Relaxed structures: TiCuAl4

One point defect at a time was put into TiCuAl4: Ti vacancy; Cu vacancy; N interstitial. The perfect cell has 24 atoms. Its lattice was held, and the atoms relaxed.

TiCuAl4 (I-4m2), relaxed in PBE (Quantum ESPRESSO):
{"group": "I-4m2", "cell": {"a": 3.913, "c": 23.676}, "sites": [["Al", "4e", 0, 0, 0.25], ["Al", "4e", 0, 0, 0.4176], ["Al", "4f", 0, 0.5, 0.1618], ["Al", "4f", 0, 0.5, 0.5005], ["Cu", "4e", 0, 0, 0.0786], ["Ti", "4f", 0, 0.5, 0.6684]]}

A neutral Ti vacancy in TiCuAl4 (I-4m2), 24-atom cell, relaxed in PBE (Quantum ESPRESSO):
23
Lattice="-3.9135 -3.9135 0 -3.9135 3.9135 0 -1.9567 1.9567 -11.8379" pbc="T T T"
Al -5.87 0 -11.76
Al -7.827 1.957 -11.827
Al -5.87 3.913 -11.833
Cu -1.957 1.948 -9.985
Cu -5.87 1.966 -9.985
Al -7.813 -0.002 -9.852
Al -3.928 0.002 -9.852
Al -7.827 1.957 -7.987
Al -3.913 1.957 -7.991
Ti -5.87 3.913 -7.868
Al -5.874 -1.948 -5.948
Al -7.822 0 -5.944
Al -3.919 0 -5.944
Al -5.867 1.948 -5.948
Ti -5.87 0 -4.025
Al -3.913 -1.957 -3.868
Ti -1.957 0 -3.901
Al -3.913 1.957 -3.841
Al -5.859 -1.915 -1.949
Cu -7.811 -0.008 -1.87
Cu -3.929 0.008 -1.87
Al -5.882 1.915 -1.949
Al -1.957 0 -0.041

A neutral Cu vacancy in TiCuAl4 (I-4m2), 24-atom cell, relaxed in PBE (Quantum ESPRESSO):
23
Lattice="-3.9135 -3.9135 0 -3.9135 3.9135 0 -1.9567 1.9567 -11.8379" pbc="T T T"
Al -5.871 0.019 -11.82
Al -5.87 3.895 -11.82
Cu -1.957 1.957 -10.06
Cu -5.87 1.957 -9.97
Al -3.913 0 -9.877
Al -3.913 3.913 -9.877
Al -7.829 1.956 -8.006
Al -3.912 1.957 -8.006
Ti -5.87 0 -7.857
Ti -5.87 3.914 -7.857
Al -3.913 0 -5.902
Al -5.87 1.957 -5.913
Al -1.957 1.957 -5.915
Al -3.913 3.913 -5.907
Ti -5.876 0.001 -3.972
Ti -1.951 -0.001 -3.972
Al -3.914 -1.933 -3.82
Al -3.913 1.933 -3.82
Al -5.87 1.957 -1.925
Al -1.957 1.957 -1.926
Cu -3.913 3.913 -1.893
Al -5.832 0 -0.042
Al -1.995 0 -0.042

A neutral N interstitial in TiCuAl4 (I-4m2), 24-atom cell, relaxed in PBE (Quantum ESPRESSO):
25
Lattice="-3.9135 -3.9135 0 -3.9135 3.9135 0 -1.9567 1.9567 -11.8379" pbc="T T T"
Cu -1.957 1.878 -10.24
Cu -5.87 1.878 -10.011
Al -3.913 -0.078 -9.946
Al -3.913 3.835 -9.944
Al -7.843 1.881 -8.076
Al -3.898 1.876 -8.076
Ti -5.875 -0.038 -7.857
Ti -5.866 3.795 -7.857
N -1.957 1.878 -7.64
Al -5.87 1.878 -5.874
Al -3.913 -0.078 -5.847
Al -3.913 3.835 -5.848
Al -1.957 1.878 -5.727
Ti -5.889 -0.061 -3.929
Ti -1.938 -0.096 -3.929
Al -3.904 -2.021 -3.817
Al -3.923 1.865 -3.817
Al -1.957 1.878 -1.956
Cu -3.913 -0.078 -1.89
Al -5.87 1.878 -1.945
Cu -3.913 3.835 -1.842
Al -5.857 -0.078 -0.057
Al -1.97 -0.078 -0.057
Al -3.914 -1.984 -0.027
Al -3.913 1.827 -0.027
